Computed properties of HgZnSiSe2S2 (P-4)

This crystal was derived from HgZnSiSe4 (I-4; itself made from ZnAl2Se4 by substitution) by making a 2 + 2 superlattice of Se and S (001) planes (on the ordered crystal's own axes).

Method
PBEsol: plane-wave DFT (GPAW), gave the structure
HSE06@PBE: hybrid DFT (GPAW), at the PBEsol geometry
PBE+D3(BJ)+U: plane-wave DFT (VASP; U = 7.5 eV on Zn d), at the PBEsol geometry

Computing times, on virtual CPUs of a shared server
Method | k-points | One run
PBEsol (GPAW) | 5×5×2 | 3.4 min on 2 CPUs
PBE+D3(BJ)+U (VASP) | 5×5×2 | not given
HSE06@PBE (GPAW) | 3×3×1 | 66 s on 4 CPUs
One run is the wall time to compute the 14-atom cell from scratch, at fixed geometry with those k-points, plus any analysis of its bands, orbitals and charges, which differs between methods.

The HSE06@PBE k-mesh misses a band edge, which was reached by a step of 0.10 eV along the PBEsol bands. Spin-orbit coupling is left out of the properties listed below, though the crystal holds Hg. The formation energy's elemental references include the S8 molecule.

Structure
The crystal is tetragonal (P-4). Its primitive cell in POSCAR format:
HgZnSiSe2S2
1.0
5.3031 0 0
0 5.3031 0
0 0 11.3285
Si Zn S Se Hg
2 2 4 4 2
Direct
0.5 0.5 0.0105
0 0 0.4895
0 0 0.0115
0.5 0.5 0.4885
0.7011 0.7604 0.123
0.2604 0.7989 0.377
0.7396 0.2011 0.377
0.2989 0.2396 0.123
0.2014 0.2731 0.6149
0.7731 0.2986 0.8851
0.2269 0.7014 0.8851
0.7986 0.7269 0.6149
0 0.5 0.25
0.5 0 0.75

Stability
At 0 K, the machine-learned potential PET-OMAD-S finds no imaginary vibration in a supercell of 56 atoms.

Properties
Method | Band gap (eV) | Formation energy (eV/atom) | Volume per atom (Å³) | Harmonic-mean electron mass (m_e)
PBEsol | 1.11 | −0.485 | 22.76 | 0.174
HSE06@PBE | 2.01 | n/a | n/a | n/a
PBE+D3(BJ)+U | 1.23 | n/a | n/a | 0.192

In PBEsol the gap is indirect; the valence edge is mainly Se p.